Relaxed structures: Co13Ni3

One point defect at a time was put into Co13Ni3: Co vacancy (site 6 of 7); Ni vacancy (next to 10 Co and 2 Ni); Co-on-Ni antisite (next to 9 Co and 3 Ni). The perfect cell has 32 atoms. Its lattice was held, and the atoms relaxed.

Co13Ni3 (Amm2), spin-polarized, relaxed in r2SCAN:
{"group": "Amm2", "cell": {"a": 4.932, "b": 8.015, "c": 8.595}, "sites": [["Co", "2a", 0, 0, 0.4982], ["Co", "2a", 0, 0, 0.9982], ["Co", "2b", 0.5, 0, 0.5003], ["Co", "4c", 0.2523, 0, 0.7517], ["Co", "4d", 0, 0.2492, 0.3332], ["Co", "4e", 0.5, 0.25, 0.8355], ["Co", "8f", 0.2498, 0.2499, 0.0846], ["Ni", "2b", 0.5, 0, 0.0005], ["Ni", "4c", 0.2508, 0, 0.2496]]}

Co13Ni3 (Amm2), spin-polarized, relaxed in PBEsol:
{"group": "Amm2", "cell": {"a": 4.923, "b": 7.937, "c": 8.501}, "sites": [["Co", "2a", 0, 0, 0.5012], ["Co", "2a", 0, 0, 0.9999], ["Co", "2b", 0.5, 0, 0.5011], ["Co", "4c", 0.251, 0, 0.751], ["Co", "4d", 0, 0.2492, 0.8333], ["Co", "4e", 0.5, 0.25, 0.8339], ["Co", "8f", 0.2502, 0.2497, 0.5837], ["Ni", "2b", 0.5, 0, 0.0001], ["Ni", "4c", 0.25, 0, 0.251]]}

A neutral Co vacancy (site 6 of 7) in Co13Ni3 (Amm2), 32-atom cell, spin-polarized, relaxed in r2SCAN:
31
Lattice="4.9316 -4.0076 4.2974 -4.9316 4.0076 4.2974 -4.9316 -4.0076 4.2974" pbc="T T T"
Ni -1.24 0 2.142
Co -2.466 -2.008 2.898
Co 0.009 -2.004 2.853
Co -2.466 2.002 2.886
Ni -2.466 -4.017 4.311
Co -0.001 -3.988 4.284
Co -2.466 0.032 4.295
Co -0.009 -0.012 4.273
Co 1.242 -1.999 5.018
Co -3.699 1.991 5.033
Co -3.686 -2.014 5.066
Co -1.246 -2.014 5.066
Ni 1.24 -4.008 6.44
Ni -3.687 -4 6.454
Ni -1.245 -4 6.454
Co -6.178 0.007 6.451
Co -3.666 -0.045 6.469
Co -1.265 -0.045 6.469
Co -0.009 -6.012 7.15
Co -2.466 -6.001 7.188
Co -4.9 -2.011 7.167
Co -0.031 -2.011 7.167
Co 0.001 -7.996 8.581
Co 0.009 -4.019 8.57
Co -2.466 -3.944 8.574
Ni -2.466 -0.007 8.579
Co -1.242 -6.006 9.316
Co -6.164 -2.017 9.33
Co -3.683 -1.997 9.297
Co -1.248 -1.997 9.297
Co -3.685 -4.001 10.748

A neutral Co vacancy (site 6 of 7) in Co13Ni3 (Amm2), 32-atom cell, spin-polarized, relaxed in PBEsol:
31
Lattice="4.9227 -3.9684 4.2506 -4.9227 3.9684 4.2506 -4.9227 -3.9684 4.2506" pbc="T T T"
Ni -1.231 0.001 2.13
Co -2.461 -1.986 2.843
Co -0.001 -1.992 2.827
Co -2.461 1.985 2.842
Ni -2.461 -3.962 4.265
Co -2.461 0.001 4.262
Co -3.681 -1.98 4.988
Co -1.241 -1.98 4.988
Co 1.245 -1.979 4.956
Co -3.691 1.971 4.973
Ni -3.681 -3.954 6.394
Ni -1.242 -3.954 6.394
Ni 1.231 -3.967 6.381
Co -6.16 -0.001 6.384
Co -3.669 -0.025 6.391
Co -1.254 -0.025 6.391
Co 0.001 -5.96 7.077
Co -2.461 -5.94 7.092
Co -4.905 -1.976 7.082
Co -0.018 -1.976 7.082
Co -4.918 -3.969 8.502
Co -0.005 -3.969 8.502
Co -2.461 -3.941 8.496
Co -4.917 -0.001 8.499
Ni -2.461 -0.01 8.48
Co -0.006 -0.001 8.499
Co -1.245 -5.948 9.207
Co -6.155 -1.998 9.223
Co -3.675 -1.986 9.194
Co -1.248 -1.986 9.194
Co -3.685 -3.97 10.635

A neutral Ni vacancy (next to 10 Co and 2 Ni) in Co13Ni3 (Amm2), 32-atom cell, spin-polarized, relaxed in r2SCAN:
{"group": "Imm2", "cell": {"a": 8.015, "b": 9.863, "c": 8.595}, "sites": [["Co", "2a", 0, 0, 0.4997], ["Co", "2b", 0, 0.5, 0.4992], ["Co", "4c", 0.2483, 0, 0.1612], ["Co", "4c", 0.2498, 0, 0.6655], ["Co", "4d", 0, 0.1212, 0.2442], ["Co", "4d", 0, 0.2483, 0.0011], ["Co", "4d", 0, 0.25, 0.5021], ["Co", "4d", 0, 0.3754, 0.2496], ["Co", "8e", 0.246, 0.1228, 0.9173], ["Co", "8e", 0.2488, 0.2498, 0.667], ["Co", "8e", 0.2498, 0.1251, 0.4152], ["Ni", "2b", 0, 0.5, 0], ["Ni", "4d", 0, 0.1233, 0.7525], ["Ni", "4d", 0, 0.3756, 0.7499]]}

A neutral Ni vacancy (next to 10 Co and 2 Ni) in Co13Ni3 (Amm2), 32-atom cell, spin-polarized, relaxed in PBEsol:
{"group": "Imm2", "cell": {"a": 7.937, "b": 9.845, "c": 8.501}, "sites": [["Co", "2a", 0, 0, 0.4988], ["Co", "2b", 0, 0.5, 0.4991], ["Co", "4c", 0.2477, 0, 0.1632], ["Co", "4c", 0.2491, 0, 0.6671], ["Co", "4d", 0, 0.1228, 0.2457], ["Co", "4d", 0, 0.2485, 0.9996], ["Co", "4d", 0, 0.2494, 0.4974], ["Co", "4d", 0, 0.3754, 0.251], ["Co", "8e", 0.2473, 0.1227, 0.9182], ["Co", "8e", 0.2492, 0.2501, 0.1667], ["Co", "8e", 0.2498, 0.1246, 0.416], ["Ni", "2b", 0, 0.5, 0.0003], ["Ni", "4d", 0, 0.1235, 0.7517], ["Ni", "4d", 0, 0.3752, 0.7483]]}

A neutral Co-on-Ni antisite (next to 9 Co and 3 Ni) in Co13Ni3 (Amm2), 32-atom cell, spin-polarized, relaxed in r2SCAN:
32
Lattice="4.9316 -4.0076 4.2974 -4.9316 4.0076 4.2974 -4.9316 -4.0076 4.2974" pbc="T T T"
Ni -1.247 0 2.145
Co -2.465 -2.005 2.884
Co 0 -1.994 2.868
Ni -2.462 -4.008 4.299
Ni 2.463 -4.008 4.306
Co -2.462 0 4.298
Co -0.007 0 4.287
Co -3.7 -2.004 5.026
Co -1.236 -2.008 5.026
Co 1.23 -2.002 5.02
Co -3.7 2.004 5.026
Ni -1.233 -4.008 6.438
Ni 1.235 -4.008 6.441
Co -6.174 0 6.446
Co -3.699 -4.008 6.45
Co -3.684 0 6.463
Co -1.236 0 6.458
Co -2.459 -6.015 7.181
Co 0.001 -6.003 7.162
Co -7.397 -2.003 7.181
Co -4.931 -2.014 7.165
Co -2.459 -2 7.181
Co 0.001 -2.013 7.162
Co -2.468 -4.008 8.592
Co -0.003 -4.008 8.575
Co -4.934 0 8.577
Co -0.005 0 8.589
Co -1.228 -6.017 9.322
Co -6.168 -1.999 9.323
Co -3.702 -2.005 9.317
Co -1.228 -1.998 9.322
Co -3.686 -4.008 10.759

A neutral Co-on-Ni antisite (next to 9 Co and 3 Ni) in Co13Ni3 (Amm2), 32-atom cell, spin-polarized, relaxed in PBEsol:
32
Lattice="4.9227 -3.9684 4.2506 -4.9227 3.9684 4.2506 -4.9227 -3.9684 4.2506" pbc="T T T"
Co -0.002 0 0.005
Ni -1.233 0 2.131
Co -2.459 -1.984 2.84
Co 0.001 -1.987 2.835
Ni -2.46 -3.968 4.252
Ni 2.46 -3.968 4.252
Co -4.926 0 4.259
Co -2.458 0 4.26
Co -3.692 -1.985 4.963
Co -1.234 -1.98 4.964
Co 1.231 -1.984 4.961
Co -3.692 1.985 4.963
Co -3.693 -3.968 6.388
Ni -1.23 -3.968 6.382
Ni 1.231 -3.968 6.385
Co -6.157 0 6.379
Co -3.685 0 6.383
Co -1.234 0 6.382
Co -2.46 -5.95 7.089
Co -0.001 -5.958 7.085
Co -7.382 -1.984 7.09
Co -4.922 -1.982 7.085
Co -2.46 -1.987 7.089
Co -0.001 -1.979 7.085
Co -4.92 -3.968 8.511
Co -2.467 -3.968 8.507
Co -4.923 0 8.499
Co -1.231 -5.95 9.213
Co -6.157 -1.988 9.214
Co -3.692 -1.984 9.212
Co -1.231 -1.987 9.213
Co -3.686 -3.968 10.636
